HfZr2VN4 (I4/mmm)

HfZr2VN4 was modelled from HfZr2NbN4 (I4/mmm; itself made from NbN by substitution) by replacing Nb by V.

We optimised the atoms and lattice with plane-wave r2SCAN in our DFT code, keeping the symmetry. For comparison we relaxed it with PBEsol (our DFT code) and the machine-learned potential PET-OMat-S.

Computing times, on virtual CPUs of a shared AMD EPYC server
Method | k-points | One run
r2SCAN (our DFT code) | 11×11×11 | 2.1 min on 1 CPU
r2SCAN (VASP) | 11×11×11 | not given
PBEsol (our DFT code) | 11×11×11 | 86 s on 1 CPU
r2SCAN (our DFT code, second run) | 11×11×11 | 1.9 min on 1 CPU
HSE06 (our DFT code) | 9×9×9 | 67 s on 16 CPUs
PET-OMat-S | n/a | under 1 s on 1 CPU
PBEsol+DMFT (w2dynamics) | 12×12×12 | not given
One run is the wall time to compute the 8-atom cell from scratch, at fixed geometry with those k-points, plus any analysis of its bands, orbitals and charges, which differs between methods. DMFT's k-points and times are for primitive cells, which can have fewer atoms, and one run covers its bands and all the iterations of its loop.

r2SCAN tends to overstate a metal's moments. The density of states is a broadened average over interpolated bands, and can be 20% or more from the value at the Fermi level itself. Bulk HfZr2VN4 was computed with parallel spins. At its relaxed geometry under PBEsol, the lower of two antiparallel starts ends about 45 meV per magnetic atom lower, so the moment, gap and stability given are not the ground state's. That test may not hold for r2SCAN, which finds much larger moments.

The crystal is tetragonal, I4/mmm (No. 139), with a = 4.512 Å, c = 8.973 Å. Its sites are N 4e (0, 0, 1/4), 4c (0, 1/2, 0); Zr 4d (0, 1/2, 1/4); V 2a (0, 0, 0); Hf 2b (0, 0, 1/2).

Property | r2SCAN | PBEsol | PET-OMat-S
Formation energy (eV/atom) | −1.755 | −1.657 | −1.577
Spin moment per atom (μB) | 0.25 | 0.19 | n/a
Volume per atom (Å³) | 11.42 | 11.08 | 11.40
Bulk modulus (GPa) | n/a | n/a | 243
Density of states at E_F (states/eV per atom) | 0.27 | 0.46 | n/a

It has no band gap in r2SCAN, and the states at the Fermi level are mainly Zr d and Hf d. It has none in HSE06 either. Dynamical mean-field theory (PBEsol+DMFT in w2dynamics; U = 5.8 eV and J = 0.64 eV on V d; a static U of 6 eV on N p) describes the paramagnet at 600 K. Such results depend on U and J, and some true Mott insulators stay metals. The paramagnet is a bad metal, in which d electrons of V scatter too strongly to form quasiparticles, so it has no mass enhancement. It has unscreened d moments of up to 2.1 μB.

At 0 K, PET-OMat-S finds it unstable, with imaginary vibration at the zone centre (down to 92i cm⁻¹).